Computed properties of ZrTiNi2Si2 (P-4m2)

ZrTiNi2Si2 was modelled from ZrTiPt2Si2 (P-4m2; itself made from TiPtSi by substitution) by replacing Pt by Ni.

Method
VASP relaxed the cell in HSE06, with PBE PAW potentials (Si, Ti_sv, Ni, Zr_sv), a 450 eV cutoff, Gaussian smearing of 0.02 eV, 25% exact exchange screened at 0.2 1/Å, and energies, forces and stresses corrected to twice the k-points along each axis by r2SCAN's change. A copy was also relaxed with r2SCAN (VASP).

Computing times, on virtual CPUs of a shared Intel Xeon server
Method | k-points | One run
HSE06 (VASP) | 3×3×2 | not given
r2SCAN (VASP) | 6×6×4 | not given
DD-RSH-CAM (VASP) | 3×3×2 | not given
RPA@r2SCAN (VASP) | n/a | not given
PBEsol+DMFT (w2dynamics) | 10×10×8 | 9.1 min on 8 CPUs
One run is the wall time to compute the 6-atom cell from scratch, at fixed geometry with those k-points, plus any analysis of its bands, orbitals and charges, which differs between methods. One run of DD-RSH-CAM (VASP) leaves out the run for its permittivity. Semilocal runs correct the energies, forces and stresses of HSE06 (VASP) for a coarse k-mesh, and a single run's time leaves them out. The RPA's time for a cell covers about twenty starts of its program, on the primitive cell and several k-meshes, which count as one run. DMFT's k-points and times are for primitive cells, which can have fewer atoms, and one run covers its bands and all the iterations of its loop.

The properties listed below are for a state with no moment on Ni. The HSE06 k-mesh is coarse, which can put its gap about 0.1 eV off.

Structure
data_ZrTiNi2Si2
_symmetry_space_group_name_H-M 'P-4m2'
_symmetry_Int_Tables_number 115
_cell_length_a 3.997
_cell_length_b 3.997
_cell_length_c 5.652
_cell_angle_alpha 90
_cell_angle_beta 90
_cell_angle_gamma 90
loop_
_atom_site_label
_atom_site_fract_x
_atom_site_fract_y
_atom_site_fract_z
Si1 0 0 0
Si2 0.5 0.5 0.5
Ti1 0.5 0.5 0
Zr1 0 0 0.5
Ni1 0.5 0 0.2374

Stability
At 0 K, PBEsol in the program VASP finds no imaginary vibration at the zone centre. The RPA's numerical error is about 5 meV per atom in a crystal with a clear gap and 15 in one without, or at times three times that, so it doesn't resolve smaller differences. Its formation energies count from magnetic elements whose own energies can be 0.1 to 0.2 eV per atom off. In RPA@r2SCAN (VASP), at the HSE06 geometry, this crystal's formation energy from the elements is −0.721 eV/atom.

Properties
Property | HSE06 | r2SCAN
Band gap (eV) | 0.97 | 0.85
Formation energy (eV/atom) | −0.849 | −0.826
Volume per atom (Å³) | 15.05 | 15.23
Bulk modulus (GPa) | 167 | 162

In HSE06 the valence edge is mainly Ti d and Zr d. N12 typically makes a semiconductor's gap 0.9 eV too narrow. N12 in the program VASP disagrees on the band gap, giving 0.52 eV. The hybrid DD-RSH-CAM in the program VASP disagrees on the band gap, giving 0.59 eV. rSCAN in the program GPAW has no result, as it didn't converge within the allowed steps. Dynamical mean-field theory (PBEsol+DMFT in w2dynamics; U = 8.5 eV and J = 0.93 eV on Ni d; U = 3.7 eV and J = 0.57 eV on Ti d) describes the paramagnet at 600 K. Such results depend on U and J, and a gap is typically 0.6 eV off. The paramagnet is an insulator, whose states are 46% Ti and Ni d just below the gap and 57% just above. It has a gap of about 0.6 eV and no large unscreened d moment.